Relaxed structures: Si3CSn2

Biaxial strain was applied to Si3CSn2 in the (100) plane. Positive strain is tensile. Indices refer to the conventional cell of the ordered crystal (Imm2). The atoms and the rest of the lattice relaxed, so that the only stress is the imposed one.

Si3CSn2 (Imm2), relaxed in r2SCAN:
{"group": "Imm2", "cell": {"a": 3.805, "b": 3.913, "c": 16.648}, "sites": [["C", "2a", 0, 0, 0.5961], ["Si", "2a", 0, 0, 0.2284], ["Si", "2a", 0, 0, 0.9232], ["Si", "2b", 0, 0.5, 0.1507], ["Sn", "2b", 0, 0.5, 0.5233], ["Sn", "2b", 0, 0.5, 0.8283]]}

Si3CSn2 (Imm2), relaxed in HSE06:
{"group": "Imm2", "cell": {"a": 3.795, "b": 3.902, "c": 16.604}, "sites": [["C", "2a", 0, 0, 0.5957], ["Si", "2a", 0, 0, 0.2287], ["Si", "2a", 0, 0, 0.9234], ["Si", "2b", 0, 0.5, 0.1507], ["Sn", "2b", 0, 0.5, 0.5232], ["Sn", "2b", 0, 0.5, 0.8283]]}

Si3CSn2 (Imm2), relaxed in HSE03:
{"group": "Imm2", "cell": {"a": 3.795, "b": 3.909, "c": 16.628}, "sites": [["C", "2b", 0, 0.5, 0.5958], ["Si", "2a", 0, 0, 0.1506], ["Si", "2b", 0, 0.5, 0.2284], ["Si", "2b", 0, 0.5, 0.9234], ["Sn", "2a", 0, 0, 0.5235], ["Sn", "2a", 0, 0, 0.8283]]}

Si3CSn2 (Imm2), -1.5% biaxial strain in the (100) plane, relaxed in r2SCAN:
{"group": "Imm2", "cell": {"a": 3.844, "b": 3.855, "c": 16.399}, "sites": [["C", "2b", 0, 0.5, 0.5966], ["Si", "2a", 0, 0, 0.1502], ["Si", "2b", 0, 0.5, 0.2288], ["Si", "2b", 0, 0.5, 0.924], ["Sn", "2a", 0, 0, 0.523], ["Sn", "2a", 0, 0, 0.8274]]}

Si3CSn2 (Imm2), -1.5% biaxial strain in the (100) plane, relaxed in PBEsol:
{"group": "Imm2", "cell": {"a": 3.806, "b": 3.868, "c": 16.386}, "sites": [["C", "2a", 0, 0, 0.5973], ["Si", "2a", 0, 0, 0.2275], ["Si", "2a", 0, 0, 0.9238], ["Si", "2b", 0, 0.5, 0.1491], ["Sn", "2b", 0, 0.5, 0.5247], ["Sn", "2b", 0, 0.5, 0.8276]]}

Si3CSn2 (Imm2), -1.5% biaxial strain in the (100) plane, relaxed in HSE06:
{"group": "Imm2", "cell": {"a": 3.83, "b": 3.843, "c": 16.356}, "sites": [["C", "2b", 0, 0.5, 0.5962], ["Si", "2a", 0, 0, 0.1501], ["Si", "2b", 0, 0.5, 0.229], ["Si", "2b", 0, 0.5, 0.9242], ["Sn", "2a", 0, 0, 0.523], ["Sn", "2a", 0, 0, 0.8274]]}

Si3CSn2 (Imm2), -1.5% biaxial strain in the (100) plane, relaxed in HSE03:
{"group": "Imm2", "cell": {"a": 3.833, "b": 3.85, "c": 16.378}, "sites": [["C", "2a", 0, 0, 0.5964], ["Si", "2a", 0, 0, 0.2288], ["Si", "2a", 0, 0, 0.9241], ["Si", "2b", 0, 0.5, 0.15], ["Sn", "2b", 0, 0.5, 0.5232], ["Sn", "2b", 0, 0.5, 0.8274]]}

Si3CSn2 (Imm2), -0.75% biaxial strain in the (100) plane, relaxed in r2SCAN:
{"group": "Imm2", "cell": {"a": 3.826, "b": 3.884, "c": 16.524}, "sites": [["C", "2b", 0, 0.5, 0.5964], ["Si", "2a", 0, 0, 0.1505], ["Si", "2b", 0, 0.5, 0.2286], ["Si", "2b", 0, 0.5, 0.9236], ["Sn", "2a", 0, 0, 0.5231], ["Sn", "2a", 0, 0, 0.8278]]}

Si3CSn2 (Imm2), -0.75% biaxial strain in the (100) plane, relaxed in PBEsol:
{"group": "Imm2", "cell": {"a": 3.779, "b": 3.898, "c": 16.511}, "sites": [["C", "2a", 0, 0, 0.5969], ["Si", "2a", 0, 0, 0.2271], ["Si", "2a", 0, 0, 0.9233], ["Si", "2b", 0, 0.5, 0.1494], ["Sn", "2b", 0, 0.5, 0.5251], ["Sn", "2b", 0, 0.5, 0.8282]]}

Si3CSn2 (Imm2), -0.75% biaxial strain in the (100) plane, relaxed in HSE06:
{"group": "Imm2", "cell": {"a": 3.812, "b": 3.873, "c": 16.48}, "sites": [["C", "2a", 0, 0, 0.596], ["Si", "2a", 0, 0, 0.2289], ["Si", "2a", 0, 0, 0.9238], ["Si", "2b", 0, 0.5, 0.1504], ["Sn", "2b", 0, 0.5, 0.5231], ["Sn", "2b", 0, 0.5, 0.8279]]}

Si3CSn2 (Imm2), -0.75% biaxial strain in the (100) plane, relaxed in HSE03:
{"group": "Imm2", "cell": {"a": 3.815, "b": 3.879, "c": 16.502}, "sites": [["C", "2a", 0, 0, 0.5961], ["Si", "2a", 0, 0, 0.2286], ["Si", "2a", 0, 0, 0.9238], ["Si", "2b", 0, 0.5, 0.1503], ["Sn", "2b", 0, 0.5, 0.5233], ["Sn", "2b", 0, 0.5, 0.8279]]}

Si3CSn2 (Imm2), +0.75% biaxial strain in the (100) plane, relaxed in r2SCAN:
{"group": "Imm2", "cell": {"a": 3.783, "b": 3.943, "c": 16.773}, "sites": [["C", "2b", 0, 0.5, 0.5959], ["Si", "2a", 0, 0, 0.1509], ["Si", "2b", 0, 0.5, 0.2281], ["Si", "2b", 0, 0.5, 0.9228], ["Sn", "2a", 0, 0, 0.5236], ["Sn", "2a", 0, 0, 0.8287]]}

Si3CSn2 (Imm2), +0.75% biaxial strain in the (100) plane, relaxed in PBEsol:
{"group": "Imm2", "cell": {"a": 3.702, "b": 3.957, "c": 16.76}, "sites": [["C", "2b", 0, 0.5, 0.5961], ["Si", "2a", 0, 0, 0.15], ["Si", "2b", 0, 0.5, 0.2258], ["Si", "2b", 0, 0.5, 0.9222], ["Sn", "2a", 0, 0, 0.5266], ["Sn", "2a", 0, 0, 0.8293]]}

Si3CSn2 (Imm2), +0.75% biaxial strain in the (100) plane, relaxed in HSE06:
{"group": "Imm2", "cell": {"a": 3.775, "b": 3.931, "c": 16.729}, "sites": [["C", "2a", 0, 0, 0.5955], ["Si", "2a", 0, 0, 0.2284], ["Si", "2a", 0, 0, 0.9231], ["Si", "2b", 0, 0.5, 0.1509], ["Sn", "2b", 0, 0.5, 0.5234], ["Sn", "2b", 0, 0.5, 0.8287]]}

Si3CSn2 (Imm2), +0.75% biaxial strain in the (100) plane, relaxed in HSE03:
{"group": "Imm2", "cell": {"a": 3.774, "b": 3.938, "c": 16.752}, "sites": [["C", "2b", 0, 0.5, 0.5956], ["Si", "2a", 0, 0, 0.1508], ["Si", "2b", 0, 0.5, 0.2281], ["Si", "2b", 0, 0.5, 0.923], ["Sn", "2a", 0, 0, 0.5238], ["Sn", "2a", 0, 0, 0.8287]]}

Si3CSn2 (Imm2), +1.5% biaxial strain in the (100) plane, relaxed in r2SCAN:
{"group": "Imm2", "cell": {"a": 3.758, "b": 3.972, "c": 16.898}, "sites": [["C", "2b", 0, 0.5, 0.5957], ["Si", "2a", 0, 0, 0.1511], ["Si", "2b", 0, 0.5, 0.2277], ["Si", "2b", 0, 0.5, 0.9224], ["Sn", "2a", 0, 0, 0.524], ["Sn", "2a", 0, 0, 0.8291]]}

Si3CSn2 (Imm2), +1.5% biaxial strain in the (100) plane, relaxed in PBEsol:
{"group": "Imm2", "cell": {"a": 3.671, "b": 3.986, "c": 16.885}, "sites": [["C", "2a", 0, 0, 0.5958], ["Si", "2a", 0, 0, 0.2254], ["Si", "2a", 0, 0, 0.9217], ["Si", "2b", 0, 0.5, 0.1503], ["Sn", "2b", 0, 0.5, 0.5271], ["Sn", "2b", 0, 0.5, 0.8298]]}

Si3CSn2 (Imm2), +1.5% biaxial strain in the (100) plane, relaxed in HSE06:
{"group": "Imm2", "cell": {"a": 3.757, "b": 3.96, "c": 16.854}, "sites": [["C", "2a", 0, 0, 0.5953], ["Si", "2a", 0, 0, 0.2282], ["Si", "2a", 0, 0, 0.9227], ["Si", "2b", 0, 0.5, 0.1511], ["Sn", "2b", 0, 0.5, 0.5236], ["Sn", "2b", 0, 0.5, 0.8291]]}

Si3CSn2 (Imm2), +1.5% biaxial strain in the (100) plane, relaxed in HSE03:
{"group": "Imm2", "cell": {"a": 3.753, "b": 3.967, "c": 16.877}, "sites": [["C", "2a", 0, 0, 0.5954], ["Si", "2a", 0, 0, 0.2278], ["Si", "2a", 0, 0, 0.9226], ["Si", "2b", 0, 0.5, 0.1509], ["Sn", "2b", 0, 0.5, 0.5241], ["Sn", "2b", 0, 0.5, 0.8291]]}

Si3CSn2 (Imm2), +1.5% biaxial strain in the (100) plane, other dimensions held, relaxed in r2SCAN:
{"group": "Imm2", "cell": {"a": 3.805, "b": 3.972, "c": 16.898}, "sites": [["C", "2a", 0, 0, 0.5958], ["Si", "2a", 0, 0, 0.2282], ["Si", "2a", 0, 0, 0.9227], ["Si", "2b", 0, 0.5, 0.1512], ["Sn", "2b", 0, 0.5, 0.5234], ["Sn", "2b", 0, 0.5, 0.8288]]}

Si3CSn2 (Imm2), +1.5% biaxial strain in the (100) plane, other dimensions held, relaxed in PBEsol:
{"group": "Imm2", "cell": {"a": 3.744, "b": 3.986, "c": 16.885}, "sites": [["C", "2b", 0, 0.5, 0.5962], ["Si", "2a", 0, 0, 0.1501], ["Si", "2b", 0, 0.5, 0.2262], ["Si", "2b", 0, 0.5, 0.9222], ["Sn", "2a", 0, 0, 0.5261], ["Sn", "2a", 0, 0, 0.8292]]}

Si3CSn2 (Imm2), +1.5% biaxial strain in the (100) plane, other dimensions held, relaxed in HSE06:
{"group": "Imm2", "cell": {"a": 3.795, "b": 3.96, "c": 16.854}, "sites": [["C", "2b", 0, 0.5, 0.5954], ["Si", "2a", 0, 0, 0.1511], ["Si", "2b", 0, 0.5, 0.2286], ["Si", "2b", 0, 0.5, 0.923], ["Sn", "2a", 0, 0, 0.5232], ["Sn", "2a", 0, 0, 0.8288]]}

Si3CSn2 (Imm2), +1.5% biaxial strain in the (100) plane, other dimensions held, relaxed in HSE03:
{"group": "Imm2", "cell": {"a": 3.795, "b": 3.967, "c": 16.877}, "sites": [["C", "2b", 0, 0.5, 0.5955], ["Si", "2a", 0, 0, 0.151], ["Si", "2b", 0, 0.5, 0.2283], ["Si", "2b", 0, 0.5, 0.9229], ["Sn", "2a", 0, 0, 0.5236], ["Sn", "2a", 0, 0, 0.8288]]}
